Relaxed structures: ScTi5N6

Hydrostatic pressure was applied to ScTi5N6. The atoms and the lattice relaxed at each pressure.

ScTi5N6 (C2/m), relaxed in PBEsol (VASP):
{"group": "C2/m", "cell": {"a": 5.2, "b": 9.003, "c": 5.199, "beta": 109.45}, "sites": [["N", "4i", 0.2452, 0.5, 0.2521], ["N", "8j", 0.2456, 0.3306, 0.7445], ["Sc", "2a", 0, 0, 0], ["Ti", "2d", 0, 0.5, 0.5], ["Ti", "4g", 0, 0.3335, 0], ["Ti", "4h", 0, 0.1659, 0.5]]}

ScTi5N6 (C2/m), at 2 GPa, relaxed in r2SCAN (VASP):
{"group": "C2/m", "cell": {"a": 5.229, "b": 9.054, "c": 5.229, "beta": 109.46}, "sites": [["N", "4i", 0.2453, 0.5, 0.2522], ["N", "8j", 0.2456, 0.3307, 0.7444], ["Sc", "2a", 0, 0, 0], ["Ti", "2d", 0, 0.5, 0.5], ["Ti", "4g", 0, 0.3335, 0], ["Ti", "4h", 0, 0.1661, 0.5]]}

ScTi5N6 (C2/m), at 2 GPa, relaxed in PBEsol (VASP):
{"group": "C2/m", "cell": {"a": 5.188, "b": 8.982, "c": 5.187, "beta": 109.46}, "sites": [["N", "4i", 0.2452, 0.5, 0.2521], ["N", "8j", 0.2456, 0.3306, 0.7445], ["Sc", "2a", 0, 0, 0], ["Ti", "2d", 0, 0.5, 0.5], ["Ti", "4g", 0, 0.3335, 0], ["Ti", "4h", 0, 0.1658, 0.5]]}

ScTi5N6 (C2/m), at 4 GPa, relaxed in r2SCAN (VASP):
{"group": "C2/m", "cell": {"a": 5.218, "b": 9.033, "c": 5.217, "beta": 109.46}, "sites": [["N", "4i", 0.2453, 0.5, 0.2522], ["N", "8j", 0.2456, 0.3307, 0.7444], ["Sc", "2a", 0, 0, 0], ["Ti", "2d", 0, 0.5, 0.5], ["Ti", "4g", 0, 0.3335, 0], ["Ti", "4h", 0, 0.166, 0.5]]}

ScTi5N6 (C2/m), at 4 GPa, relaxed in PBEsol (VASP):
{"group": "C2/m", "cell": {"a": 5.177, "b": 8.961, "c": 5.175, "beta": 109.46}, "sites": [["N", "4i", 0.2452, 0.5, 0.2521], ["N", "8j", 0.2456, 0.3306, 0.7445], ["Sc", "2a", 0, 0, 0], ["Ti", "2d", 0, 0.5, 0.5], ["Ti", "4g", 0, 0.3335, 0], ["Ti", "4h", 0, 0.1658, 0.5]]}

ScTi5N6 (C2/m), at 8 GPa, relaxed in r2SCAN (VASP):
{"group": "C2/m", "cell": {"a": 5.195, "b": 8.993, "c": 5.194, "beta": 109.46}, "sites": [["N", "4i", 0.2453, 0.5, 0.2521], ["N", "8j", 0.2456, 0.3307, 0.7444], ["Sc", "2a", 0, 0, 0], ["Ti", "2d", 0, 0.5, 0.5], ["Ti", "4g", 0, 0.3335, 0], ["Ti", "4h", 0, 0.1658, 0.5]]}

ScTi5N6 (C2/m), at 8 GPa, relaxed in PBEsol (VASP):
{"group": "C2/m", "cell": {"a": 5.154, "b": 8.923, "c": 5.153, "beta": 109.46}, "sites": [["N", "4i", 0.2452, 0.5, 0.2521], ["N", "8j", 0.2456, 0.3306, 0.7445], ["Sc", "2a", 0, 0, 0], ["Ti", "2d", 0, 0.5, 0.5], ["Ti", "4g", 0, 0.3334, 0], ["Ti", "4h", 0, 0.1657, 0.5]]}
